Relaxed structures from a DFT study of Ru on Hf's site in HfO2 (Pca21)

They can include metastable forms and reference structures, such as a clean host or a free molecule. Learned potentials proposed many of the starting structures, and made any amorphous part.

A periodic cell (Hf63O128Ru, charge +2, atomic moments summing to 1.9 μB), relaxed in r2SCAN:
192
Lattice="0 10.0601 10.1175 0 10.0601 -10.1175 -10.4923 10.0601 0" pbc="T T T"
O -1.127 10.294 -8.92
O -9.09 19.957 -8.892
O -3.835 14.904 -8.841
O -6.454 15.276 -8.843
O -1.919 12.934 -8.272
O -7.166 17.954 -8.298
Hf -0.162 8.873 -7.581
Hf -2.809 11.262 -7.555
Hf -5.429 13.914 -7.566
Hf -8.041 16.25 -7.578
O -1.415 10.237 -6.36
O -9.272 19.932 -6.351
O -4.038 14.903 -6.315
O -6.663 15.273 -6.316
O -8.603 22.315 -5.856
O -0.7 7.888 -5.789
O -3.34 12.234 -5.77
O -5.959 12.911 -5.769
O -0.711 12.897 -5.802
O -8.574 17.262 -5.778
O -3.325 17.263 -5.771
O -5.944 17.941 -5.773
Hf -2.453 8.885 -5.057
Hf -7.696 13.911 -5.055
Hf -10.317 16.273 -5.06
Hf -10.316 21.286 -5.06
Hf -5.082 11.226 -5.042
Hf -2.45 13.913 -5.046
Hf -5.072 16.259 -5.042
Hf -7.686 18.933 -5.046
O -1.19 5.22 -3.789
O -3.832 9.863 -3.789
O -6.457 10.249 -3.782
O -1.205 10.237 -3.811
O -9.083 14.892 -3.787
O -3.83 14.893 -3.786
O -6.455 15.268 -3.787
O -1.207 15.27 -3.794
O -9.071 19.929 -3.806
O -3.824 19.934 -3.79
O -6.443 20.296 -3.791
O -9.07 24.956 -3.794
O -1.912 7.867 -3.259
O -1.912 12.904 -3.254
O -9.773 22.293 -3.273
O -7.152 22.957 -3.262
O -4.544 12.227 -3.239
O -7.171 12.915 -3.239
O -9.775 17.254 -3.245
O -4.531 17.259 -3.242
O -7.152 17.936 -3.244
O -1.915 17.95 -3.229
Hf -0.132 3.878 -2.579
Hf -2.783 6.189 -2.503
Hf -5.414 8.874 -2.525
Hf -0.175 8.876 -2.53
Hf -8.026 11.243 -2.529
Hf -2.797 11.227 -2.52
Hf -5.416 13.912 -2.517
Hf -0.168 13.904 -2.523
Hf -8.031 16.266 -2.518
Hf -2.796 16.251 -2.516
Hf -5.405 18.943 -2.519
Hf -8.035 21.282 -2.522
O -1.405 5.07 -1.251
O -4.048 9.864 -1.257
O -6.697 10.211 -1.26
O -1.417 10.225 -1.268
O -4.043 14.898 -1.256
O -6.66 15.269 -1.256
O -1.415 15.268 -1.26
O -9.282 19.915 -1.262
O -4.002 19.929 -1.263
O -6.647 20.301 -1.26
O -9.284 24.967 -1.263
O -9.285 14.851 -1.246
O -8.592 27.361 -0.752
O -3.311 7.175 -0.703
O -0.717 7.838 -0.741
O -5.94 7.874 -0.708
O -8.614 12.178 -0.674
O -3.341 12.233 -0.717
O -6.003 12.88 -0.73
O -0.707 12.903 -0.721
O -8.567 17.237 -0.706
O -3.323 17.262 -0.711
O -5.945 17.942 -0.717
O -0.712 17.944 -0.723
O -8.573 22.288 -0.726
O -3.296 22.297 -0.717
O -5.941 22.966 -0.713
O -0.646 2.656 -0.595
Hf -5.075 6.192 0.009
Hf -7.656 8.845 0.028
Hf -2.446 8.876 0.011
Ru -10.26 11.216 0.04
Hf -5.067 11.228 0.012
Hf -7.687 13.93 0.025
Hf -2.448 13.91 0.013
Hf -10.309 16.254 0.017
Hf -5.069 16.264 0.013
Hf -7.686 18.937 0.013
Hf -2.443 18.941 0.001
Hf -10.313 21.286 0.01
Hf -5.063 21.284 0.012
Hf -7.695 23.963 0.01
Hf -10.321 26.315 0
Hf -2.505 3.854 0.063
O -1.21 5.215 1.27
O -3.821 9.869 1.27
O -6.442 10.237 1.276
O -1.197 10.235 1.266
O -9.086 14.879 1.284
O -3.826 14.905 1.274
O -6.458 15.257 1.263
O -1.203 15.287 1.27
O -9.063 19.927 1.28
O -3.787 19.953 1.273
O -6.431 20.297 1.269
O -9.076 24.965 1.263
O -9.811 12.188 1.667
O -4.54 7.199 1.817
O -1.909 7.886 1.82
O -4.541 12.232 1.81
O -7.182 12.902 1.812
O -1.912 12.916 1.817
O -9.786 17.255 1.81
O -4.53 17.267 1.81
O -7.154 17.936 1.817
O -1.911 17.986 1.811
O -9.782 22.29 1.817
O -4.533 22.31 1.803
O -7.163 22.971 1.819
O -9.772 27.334 1.798
Hf -0.19 3.885 2.549
Hf -5.395 8.88 2.549
Hf -0.164 8.884 2.549
Hf -7.994 11.207 2.541
Hf -2.787 11.233 2.538
Hf -5.411 13.913 2.546
Hf -0.171 13.912 2.538
Hf -8.041 16.265 2.547
Hf -2.792 16.271 2.537
Hf -5.411 18.94 2.549
Hf -8.039 21.29 2.549
Hf -2.798 6.22 2.55
O -1.406 5.204 3.787
O -4.033 9.875 3.802
O -6.655 10.243 3.8
O -1.411 10.248 3.8
O -9.293 14.906 3.8
O -4.035 14.904 3.8
O -6.662 15.268 3.796
O -1.416 15.275 3.8
O -9.285 19.928 3.83
O -4.043 19.94 3.802
O -6.664 20.297 3.803
O -9.282 24.963 3.796
O -3.323 12.236 4.347
O -5.956 12.902 4.335
O -8.573 17.262 4.343
O -3.328 17.266 4.336
O -0.709 7.882 4.351
O -0.698 12.915 4.356
O -5.95 17.942 4.352
O -8.575 22.285 4.355
Hf -2.448 8.892 5.066
Hf -5.064 11.234 5.075
Hf -7.695 13.91 5.06
Hf -2.446 13.916 5.068
Hf -10.316 16.264 5.072
Hf -5.066 16.262 5.077
Hf -7.693 18.937 5.078
Hf -10.32 21.296 5.08
O -1.207 10.238 6.337
O -3.813 14.897 6.337
O -6.446 15.264 6.325
O -9.069 19.906 6.395
O -4.516 12.235 6.877
O -1.877 12.913 6.899
O -4.524 17.248 6.888
O -9.784 17.255 6.869
O -7.147 17.929 6.869
O -9.769 22.293 6.878
Hf -0.195 8.857 7.592
Hf -2.788 11.245 7.589
Hf -5.419 13.911 7.598
Hf -8.037 16.252 7.586
O -1.36 10.279 8.875
O -4.046 14.892 8.87
O -6.667 15.271 8.858
O -9.363 20.013 8.927

A periodic cell (Hf63O128Ru, charge +4), relaxed in r2SCAN:
192
Lattice="0 10.0601 10.1175 0 10.0601 -10.1175 -10.4923 10.0601 0" pbc="T T T"
O -0.941 10.273 -9.135
O -3.838 14.887 -8.833
O -6.455 15.262 -8.836
O -1.863 12.884 -8.305
O -7.108 17.909 -8.247
Hf -0.136 8.836 -7.579
Hf -5.438 13.916 -7.551
Hf -8.034 16.212 -7.564
Hf -2.866 11.299 -7.515
O -1.395 10.246 -6.466
O -9.246 19.929 -6.361
O -4.035 14.891 -6.31
O -6.661 15.263 -6.304
O -0.695 7.894 -5.813
O -3.36 12.226 -5.751
O -5.967 12.901 -5.763
O -0.721 12.886 -5.806
O -8.583 17.252 -5.782
O -3.345 17.264 -5.798
O -8.584 22.301 -5.811
O -5.939 17.927 -5.744
Hf -2.465 8.891 -5.08
Hf -7.696 13.897 -5.052
Hf -10.322 16.269 -5.068
Hf -10.307 21.277 -5.068
Hf -5.106 11.212 -5.026
Hf -2.454 13.903 -5.03
Hf -5.074 16.246 -5.03
Hf -7.686 18.909 -5.03
O -1.226 10.229 -3.862
O -1.208 5.231 -3.799
O -3.85 9.84 -3.789
O -6.476 10.249 -3.751
O -9.1 14.879 -3.793
O -3.842 14.867 -3.784
O -6.469 15.245 -3.782
O -1.213 15.23 -3.794
O -9.091 19.905 -3.811
O -3.839 19.894 -3.785
O -6.461 20.287 -3.769
O -9.074 24.943 -3.778
O -1.922 7.857 -3.294
O -1.907 17.868 -3.327
O -9.789 22.269 -3.276
O -7.165 22.95 -3.251
O -4.559 12.212 -3.234
O -7.181 12.895 -3.235
O -1.924 12.886 -3.245
O -9.786 17.231 -3.243
O -4.545 17.23 -3.234
O -7.176 17.912 -3.243
Hf -0.146 3.898 -2.632
Hf -2.784 6.185 -2.506
Hf -5.426 8.852 -2.516
Hf -0.191 8.867 -2.546
Hf -8.012 11.223 -2.547
Hf -2.817 11.212 -2.519
Hf -5.416 13.897 -2.513
Hf -0.166 13.881 -2.518
Hf -2.803 16.214 -2.537
Hf -8.036 16.253 -2.525
Hf -5.432 18.925 -2.51
Hf -8.047 21.262 -2.519
O -1.699 20.03 -1.45
O -1.441 10.196 -1.294
O -4.038 14.872 -1.254
O -6.644 15.272 -1.259
O -1.413 15.259 -1.261
O -9.316 19.892 -1.258
O -9.279 24.955 -1.256
O -1.393 4.997 -1.249
O -4.096 9.868 -1.248
O -6.814 10.164 -1.218
O -9.286 14.762 -1.225
O -4.165 19.944 -1.235
O -6.722 20.276 -1.237
O -0.732 7.797 -0.767
O -3.339 17.244 -0.763
O -8.592 27.374 -0.754
O -3.307 7.154 -0.71
O -5.913 7.848 -0.7
O -3.336 12.221 -0.708
O -6.001 12.867 -0.731
O -0.71 12.89 -0.717
O -8.578 17.187 -0.708
O -5.973 17.913 -0.713
O -0.71 17.909 -0.717
O -8.581 22.284 -0.728
O -3.269 22.28 -0.719
O -5.94 22.954 -0.721
O -8.549 12.185 -0.594
O -0.648 2.442 -0.54
Hf -5.065 6.154 0.008
Hf -2.448 8.861 0.008
Hf -5.059 11.232 0.043
Hf -2.445 13.901 0.016
Hf -7.635 13.986 0.047
Hf -10.315 16.237 0.019
Hf -5.064 16.256 0.002
Hf -7.705 18.907 0.018
Hf -2.523 18.899 -0.02
Hf -10.311 21.275 0.01
Hf -5.104 21.272 0.029
Hf -7.696 23.949 0.01
Hf -10.314 26.283 -0.002
Hf -2.541 3.855 0.071
Hf -7.582 8.744 0.114
Ru -10.065 11.295 0.174
O -8.932 9.965 1.232
O -1.185 10.222 1.244
O -1.227 5.206 1.271
O -3.783 9.867 1.281
O -6.359 10.198 1.324
O -9.087 14.857 1.307
O -3.816 14.912 1.279
O -6.445 15.261 1.274
O -1.194 15.289 1.276
O -9.054 19.918 1.289
O -3.74 19.992 1.282
O -6.421 20.27 1.29
O -9.075 24.947 1.27
O -4.518 7.184 1.796
O -1.898 7.876 1.807
O -9.744 12.217 1.762
O -4.524 12.242 1.812
O -7.156 12.886 1.797
O -1.904 12.915 1.819
O -9.782 17.241 1.796
O -4.495 17.297 1.768
O -7.152 17.92 1.833
O -1.875 17.996 1.811
O -9.78 22.275 1.827
O -4.533 22.334 1.804
O -7.161 22.954 1.82
O -9.716 27.352 1.766
Hf -0.156 8.879 2.535
Hf -2.768 11.23 2.536
Hf -0.168 13.898 2.541
Hf -2.774 16.277 2.534
Hf -0.206 3.946 2.601
Hf -2.802 6.223 2.551
Hf -5.336 8.849 2.585
Hf -7.888 11.205 2.625
Hf -5.389 13.919 2.565
Hf -8.047 16.266 2.572
Hf -5.415 18.92 2.566
Hf -8.037 21.279 2.562
O -1.412 5.203 3.796
O -4.004 9.877 3.809
O -6.613 10.214 3.843
O -1.391 10.248 3.77
O -9.296 14.91 3.83
O -4.027 14.908 3.805
O -6.656 15.259 3.801
O -1.411 15.273 3.8
O -9.283 19.913 3.843
O -4.052 19.94 3.811
O -6.669 20.287 3.828
O -9.277 24.954 3.798
O -0.712 7.872 4.321
O -5.967 12.877 4.316
O -3.337 17.272 4.323
O -3.324 12.23 4.351
O -0.691 12.917 4.372
O -8.58 17.258 4.352
O -5.957 17.932 4.356
O -8.577 22.27 4.376
Hf -2.449 8.889 5.034
Hf -5.062 11.221 5.092
Hf -7.694 13.913 5.084
Hf -2.453 13.905 5.071
Hf -10.327 16.279 5.107
Hf -5.069 16.255 5.086
Hf -7.708 18.926 5.095
Hf -10.328 21.28 5.075
O -1.22 10.231 6.274
O -3.817 14.893 6.34
O -6.45 15.255 6.327
O -9.087 19.892 6.433
O -4.546 12.232 6.862
O -1.869 12.897 6.896
O -9.794 17.237 6.883
O -4.525 17.238 6.896
O -7.141 17.911 6.864
O -9.769 22.282 6.932
Hf -0.3 8.834 7.576
Hf -2.821 11.211 7.569
Hf -5.429 13.901 7.595
Hf -8.043 16.245 7.59
O -4.042 14.867 8.873
O -6.666 15.264 8.865
O -9.641 20.172 8.964

A periodic cell (Hf63O128Ru, charge -4), relaxed in r2SCAN:
192
Lattice="0 10.0601 10.1175 0 10.0601 -10.1175 -10.4923 10.0601 0" pbc="T T T"
O -6.46 15.268 -8.851
O -1.346 10.197 -8.811
O -3.866 14.916 -8.838
O -9.011 19.825 -8.759
O -7.127 17.899 -8.275
O -1.967 12.972 -8.23
Hf -0.156 8.971 -7.656
Hf -2.765 11.208 -7.635
Hf -5.451 13.907 -7.563
Hf -8.061 16.255 -7.556
O -1.392 10.288 -6.31
O -4.068 14.909 -6.318
O -6.718 15.233 -6.298
O -9.283 19.921 -6.285
O -0.704 7.904 -5.774
O -3.317 12.231 -5.765
O -5.97 12.896 -5.767
O -8.573 17.276 -5.778
O -3.343 17.273 -5.781
O -5.953 17.945 -5.766
O -0.698 12.988 -5.657
O -8.495 22.242 -5.598
Hf -2.419 8.891 -5.077
Hf -5.061 11.231 -5.071
Hf -7.711 18.962 -5.07
Hf -10.303 21.325 -5.075
Hf -7.796 13.812 -4.956
Hf -2.466 13.921 -5.046
Hf -10.326 16.274 -5.031
Hf -5.102 16.25 -5.047
O -6.421 10.202 -3.857
O -1.203 5.205 -3.808
O -3.811 9.876 -3.81
O -1.201 10.267 -3.8
O -3.818 14.927 -3.788
O -8.997 15.055 -3.825
O -6.422 15.268 -3.773
O -1.206 15.299 -3.785
O -9.081 19.942 -3.789
O -3.837 19.936 -3.809
O -6.458 20.33 -3.805
O -9.075 24.979 -3.776
O -1.92 7.895 -3.252
O -4.529 12.231 -3.257
O -7.169 17.968 -3.254
O -1.91 17.957 -3.29
O -7.111 12.904 -3.207
O -1.939 12.946 -3.216
O -9.791 17.306 -3.233
O -4.548 17.276 -3.248
O -9.811 22.293 -3.201
O -7.168 23.012 -3.212
Hf -2.775 6.194 -2.539
Hf -5.424 8.912 -2.539
Hf -0.176 8.904 -2.537
Hf -2.793 11.237 -2.543
Hf -8.185 11.261 -2.464
Hf -5.411 13.91 -2.521
Hf -0.181 13.936 -2.527
Hf -8.028 16.282 -2.523
Hf -2.785 16.301 -2.529
Hf -5.422 18.965 -2.541
Hf -8.051 21.312 -2.546
Hf -0.164 3.662 -2.423
O -1.421 5.258 -1.265
O -4.016 9.867 -1.279
O -6.603 10.309 -1.288
O -1.42 10.256 -1.279
O -9.275 14.903 -1.284
O -4.03 14.909 -1.267
O -6.649 15.294 -1.257
O -1.422 15.288 -1.271
O -9.29 19.938 -1.286
O -4.105 19.958 -1.278
O -1.582 20.198 -1.326
O -6.692 20.308 -1.288
O -9.297 24.954 -1.257
Ru -10.321 11.284 -0.976
O -3.33 7.204 -0.724
O -5.944 7.892 -0.738
O -0.703 7.901 -0.71
O -3.33 12.232 -0.732
O -8.524 12.285 -0.697
O -0.716 12.925 -0.729
O -5.915 12.961 -0.677
O -8.592 17.261 -0.708
O -3.344 17.267 -0.726
O -5.965 17.944 -0.732
O -0.699 17.946 -0.708
O -8.571 22.292 -0.72
O -3.334 22.303 -0.72
O -5.952 22.985 -0.739
O -0.764 2.981 -0.623
O -8.525 27.247 -0.644
Hf -2.455 3.871 0.034
Hf -5.083 6.212 0.006
Hf -7.686 8.91 0.025
Hf -2.456 8.886 -0.011
Hf -5.083 11.232 -0.02
Hf -7.699 13.925 0.02
Hf -2.459 13.926 -0.017
Hf -10.345 16.235 -0.023
Hf -5.073 16.263 -0.007
Hf -7.707 18.938 -0.023
Hf -10.332 21.298 -0.03
Hf -5.084 21.306 -0.009
Hf -7.698 23.992 -0.011
Hf -10.312 26.353 0.024
Hf -2.455 18.952 0.051
O -6.43 10.23 1.246
O -1.211 10.248 1.231
O -1.211 15.255 1.249
O -9.102 19.909 1.214
O -3.904 19.912 1.247
O -6.476 20.295 1.224
O -1.242 5.26 1.268
O -3.823 9.885 1.251
O -9.103 14.889 1.269
O -3.841 14.899 1.258
O -6.461 15.298 1.276
O -9.073 24.938 1.277
O -7.147 22.954 1.75
O -4.532 7.221 1.796
O -1.936 7.895 1.806
O -4.554 12.232 1.82
O -7.172 12.923 1.827
O -1.935 12.91 1.769
O -9.799 17.249 1.806
O -4.552 17.259 1.807
O -7.18 17.945 1.8
O -1.903 17.891 1.808
O -9.803 22.284 1.75
O -4.55 22.29 1.807
O -9.805 27.305 1.831
O -9.795 12.221 2.249
Hf -8.041 21.273 2.448
Hf -2.808 6.203 2.536
Hf -5.431 8.886 2.535
Hf -0.187 8.877 2.497
Hf -8.109 11.223 2.517
Hf -2.802 11.246 2.521
Hf -5.439 13.91 2.532
Hf -0.173 13.91 2.511
Hf -8.062 16.261 2.537
Hf -2.799 16.256 2.529
Hf -5.429 18.95 2.511
Hf -0.2 3.841 2.571
O -1.425 10.226 3.737
O -9.277 19.917 3.728
O -6.661 20.303 3.745
O -1.442 5.238 3.812
O -4.043 9.879 3.783
O -6.662 10.246 3.781
O -9.29 14.915 3.818
O -4.054 14.906 3.792
O -6.67 15.285 3.793
O -1.436 15.277 3.776
O -4.021 19.924 3.772
O -9.349 24.96 3.805
O -8.56 22.297 4.136
O -0.761 12.883 4.24
O -0.704 7.889 4.315
O -3.336 12.237 4.333
O -8.572 17.276 4.337
O -3.328 17.266 4.337
O -5.953 17.947 4.321
O -5.94 12.94 4.355
Hf -2.443 8.894 5.05
Hf -5.078 11.241 5.046
Hf -10.291 21.301 4.971
Hf -7.698 13.928 5.082
Hf -2.432 13.93 5.054
Hf -10.317 16.296 5.092
Hf -5.074 16.278 5.062
Hf -7.695 18.974 5.056
O -1.221 10.304 6.243
O -9.108 19.992 6.244
O -3.828 14.908 6.315
O -6.447 15.29 6.321
O -9.546 22.605 6.4
O -1.916 12.926 6.839
O -4.55 12.245 6.855
O -9.772 17.299 6.877
O -4.539 17.274 6.86
O -7.163 17.95 6.856
Hf -0.176 9.006 7.633
Hf -2.783 11.244 7.578
Hf -5.412 13.93 7.586
Hf -8.061 16.302 7.616
O -4.042 14.915 8.85
O -6.653 15.282 8.846
O -9.069 19.672 8.794

A periodic cell (Hf63O128Ru, charge -3, atomic moments summing to 1 μB), relaxed in r2SCAN:
192
Lattice="0 10.0601 10.1175 0 10.0601 -10.1175 -10.4923 10.0601 0" pbc="T T T"
O -1.275 10.295 -8.871
O -3.85 14.905 -8.864
O -6.46 15.287 -8.864
O -9.081 19.932 -8.846
O -7.167 17.953 -8.294
O -1.962 12.973 -8.225
Hf -0.175 8.966 -7.653
Hf -2.781 11.216 -7.628
Hf -5.42 13.921 -7.603
Hf -8.051 16.283 -7.582
O -9.959 22.068 -7.462
O -1.403 10.254 -6.339
O -4.045 14.904 -6.332
O -6.666 15.268 -6.332
O -9.228 19.828 -6.306
O -0.704 7.887 -5.784
O -3.311 12.224 -5.753
O -5.942 12.913 -5.801
O -3.33 17.257 -5.792
O -5.95 17.943 -5.785
O -8.551 17.224 -5.746
O -0.704 13.033 -5.566
O -8.422 22.197 -5.529
Hf -10.279 21.338 -5.152
Hf -2.426 8.896 -5.075
Hf -5.062 11.241 -5.07
Hf -7.697 13.909 -5.054
Hf -5.077 16.264 -5.058
Hf -7.702 18.945 -5.066
Hf -2.474 13.928 -5.035
Hf -10.322 16.272 -5.05
O -1.198 5.202 -3.797
O -3.826 9.875 -3.816
O -6.446 10.219 -3.834
O -1.202 10.278 -3.834
O -9.055 14.904 -3.788
O -3.847 14.919 -3.785
O -6.452 15.277 -3.795
O -1.219 15.297 -3.79
O -9.093 19.926 -3.802
O -3.837 19.925 -3.811
O -6.462 20.314 -3.809
O -9.074 24.971 -3.779
O -1.916 7.899 -3.262
O -7.139 12.889 -3.295
O -4.553 17.276 -3.257
O -1.916 17.919 -3.304
O -4.553 12.226 -3.243
O -1.969 12.961 -3.178
O -9.797 17.268 -3.247
O -7.179 17.949 -3.24
O -9.819 22.283 -3.206
O -7.167 23.016 -3.182
Hf -0.169 8.914 -2.563
Hf -8.076 11.184 -2.567
Hf -8.067 21.308 -2.56
Hf -0.16 3.797 -2.489
Hf -2.786 6.204 -2.539
Hf -5.411 8.891 -2.544
Hf -2.793 11.237 -2.547
Hf -5.454 13.906 -2.505
Hf -0.189 13.918 -2.536
Hf -8.049 16.257 -2.514
Hf -2.802 16.283 -2.524
Hf -5.438 18.953 -2.533
O -1.555 20.145 -1.406
O -1.432 5.254 -1.277
O -4.013 9.864 -1.288
O -6.593 10.293 -1.299
O -1.41 10.26 -1.293
O -9.308 14.939 -1.255
O -4.057 14.903 -1.261
O -6.694 15.259 -1.262
O -1.43 15.282 -1.264
O -9.295 19.941 -1.286
O -4.113 19.957 -1.276
O -6.697 20.313 -1.285
O -9.297 24.951 -1.263
O -8.543 12.289 -0.925
O -0.691 2.94 -0.706
O -3.336 7.215 -0.736
O -5.957 7.895 -0.748
O -0.707 7.903 -0.729
O -3.327 12.23 -0.718
O -5.952 12.934 -0.67
O -0.707 12.93 -0.705
O -8.59 17.275 -0.717
O -3.345 17.276 -0.73
O -5.968 17.94 -0.725
O -0.693 17.927 -0.713
O -8.572 22.292 -0.712
O -3.327 22.285 -0.715
O -5.945 22.996 -0.708
O -8.539 27.265 -0.666
Hf -2.408 3.839 0.003
Hf -5.078 6.211 -0.01
Hf -7.717 8.941 -0.042
Hf -2.447 8.893 -0.022
Hf -5.074 11.23 -0.021
Hf -7.786 13.841 0.048
Hf -2.458 13.921 -0.007
Hf -10.347 16.265 0.003
Hf -5.092 16.254 0
Hf -7.709 18.949 -0.017
Hf -2.439 18.98 -0.008
Hf -10.321 21.302 -0.019
Hf -5.09 21.304 -0.006
Hf -7.703 23.988 -0.01
Hf -10.31 26.332 0.016
Ru -10.018 11.624 0.392
O -3.831 9.879 1.244
O -6.452 10.246 1.227
O -1.213 10.254 1.234
O -9.087 19.937 1.229
O -3.87 19.918 1.244
O -6.47 20.309 1.244
O -1.232 5.238 1.251
O -9.108 14.908 1.305
O -3.832 14.908 1.258
O -6.464 15.28 1.272
O -1.211 15.276 1.264
O -9.077 24.955 1.274
O -4.541 7.211 1.79
O -1.927 7.889 1.789
O -4.564 12.233 1.82
O -1.931 12.918 1.802
O -9.786 17.269 1.807
O -4.548 17.258 1.81
O -7.172 17.949 1.804
O -1.906 17.949 1.807
O -9.797 22.292 1.798
O -4.548 22.286 1.808
O -7.164 22.98 1.791
O -9.794 27.331 1.826
O -7.218 12.945 1.893
Hf -2.796 6.192 2.511
Hf -5.431 8.892 2.512
Hf -0.181 8.885 2.502
Hf -2.807 11.236 2.519
Hf -5.426 13.926 2.537
Hf -0.177 13.919 2.526
Hf -8.045 16.255 2.534
Hf -2.79 16.278 2.526
Hf -5.421 18.951 2.51
Hf -8.044 21.295 2.502
Hf -0.185 3.813 2.582
Hf -8.077 11.222 2.559
O -9.279 19.928 3.732
O -1.412 5.223 3.78
O -4.034 9.871 3.776
O -6.632 10.242 3.773
O -1.417 10.237 3.751
O -9.262 14.876 3.823
O -4.037 14.908 3.785
O -6.649 15.294 3.796
O -1.423 15.277 3.788
O -4.031 19.934 3.771
O -6.66 20.31 3.765
O -9.304 24.957 3.796
O -0.697 7.882 4.31
O -3.319 12.225 4.336
O -0.718 12.911 4.31
O -8.576 17.256 4.337
O -3.326 17.27 4.332
O -5.943 17.948 4.32
O -8.568 22.299 4.291
O -5.914 12.946 4.363
Hf -5.073 11.231 5.048
Hf -7.691 18.943 5.034
Hf -10.321 21.279 5.012
Hf -2.441 8.877 5.051
Hf -7.675 13.923 5.097
Hf -2.44 13.913 5.062
Hf -10.321 16.263 5.075
Hf -5.068 16.268 5.052
O -9.096 19.938 6.221
O -1.206 10.256 6.264
O -3.822 14.908 6.311
O -6.437 15.281 6.321
O -7.16 17.94 6.842
O -9.785 22.293 6.776
O -4.56 12.235 6.858
O -1.927 12.912 6.866
O -9.792 17.265 6.879
O -4.537 17.267 6.854
Hf -0.169 8.932 7.628
Hf -2.797 11.216 7.586
Hf -5.408 13.92 7.594
Hf -8.054 16.286 7.609
O -9.088 19.732 8.697
O -4.035 14.914 8.84
O -6.656 15.281 8.845
